Tetragonal Ti3MoIn2 from first principles

Ti3MoIn2 was derived from Ti3TaIn2 (P4/mmm) by replacing Ta by Mo.

We optimised the atoms and lattice with plane-wave r2SCAN in our DFT code, keeping the symmetry. For comparison we relaxed it with PBEsol (our DFT code).

Computing times, on virtual CPUs of a shared AMD EPYC server
Method | k-points | One run
r2SCAN (our DFT code) | 11×11×4 | 34 s on 1 CPU
PBEsol (our DFT code) | 11×11×4 | 26 s on 1 CPU
r2SCAN+SOC (our DFT code) | 11×11×4 | 58 s on 1 CPU
r2SCAN-L (VASP) | 11×11×4 | not given
HSE06 (our DFT code) | 9×9×3 | 31 s on 4 CPUs
HISS (our DFT code) | 9×9×3 | 32 s on 4 CPUs
One run is the wall time to compute the 6-atom cell from scratch, at fixed geometry with those k-points, plus any analysis of its bands, orbitals and charges, which differs between methods.

The plasma energy is the unscreened one, from the bands' slopes on the Fermi surface, which was sampled on a fine grid of its own, and not on the k-mesh. It is not the plasmon's energy, which is shifted by transitions between bands. Among metals that have been measured, Drude fits to optical data mostly come within 10% of such values for simple and noble metals. They are up to about 40% lower for transition metals and their compounds, and lower still for strongly correlated ones. The mean over directions is a root mean square, and can be far from the value in any one direction: here the values in the basal plane and along c differ by a factor of up to 1.6. The resistivity is only the part that phonons cause in a perfect, ordered crystal, by the Boltzmann equation with harmonic phonons and no thermal expansion. In tests, half of 74 compounds measured 1.1 to 2 times r2SCAN's value, or 1.2 to 2.1 times PBEsol's, in part from their defects. A quarter measured more, carbides often several times as much, and a few about a third less than was computed. The mean over directions is the inverse of the mean conductivity, and is near a polycrystal's value.

Property | Method and value
Formation energy (eV/atom) | r2SCAN gives −0.275, PBEsol gives −0.251
Volume per atom (Å³) | r2SCAN gives 17.95, PBEsol gives 17.49
Resistivity from phonons at 300 K (mean over directions), in μΩ cm | r2SCAN gives 104.5, PBEsol gives 74.2
Drude plasma energy (mean over directions), in eV | r2SCAN gives 2.29, PBEsol gives 2.40

It has no band gap in r2SCAN, and the states at the Fermi level are mainly Ti d. It has none in HSE06 or HISS either.

At 0 K, r2SCAN finds no imaginary vibration in a supercell of 192 atoms.

The crystal is tetragonal (P4/mmm). Its primitive cell in fractional coordinates:
a, b, c = 3.264, 3.264, 10.109 Å; α, β, γ = 90°, 90°, 90°
Ti 0 0 0
Ti 0 0 0.3612
Ti 0 0 0.6388
In 0.5 0.5 0.1813
In 0.5 0.5 0.8187
Mo 0.5 0.5 0.5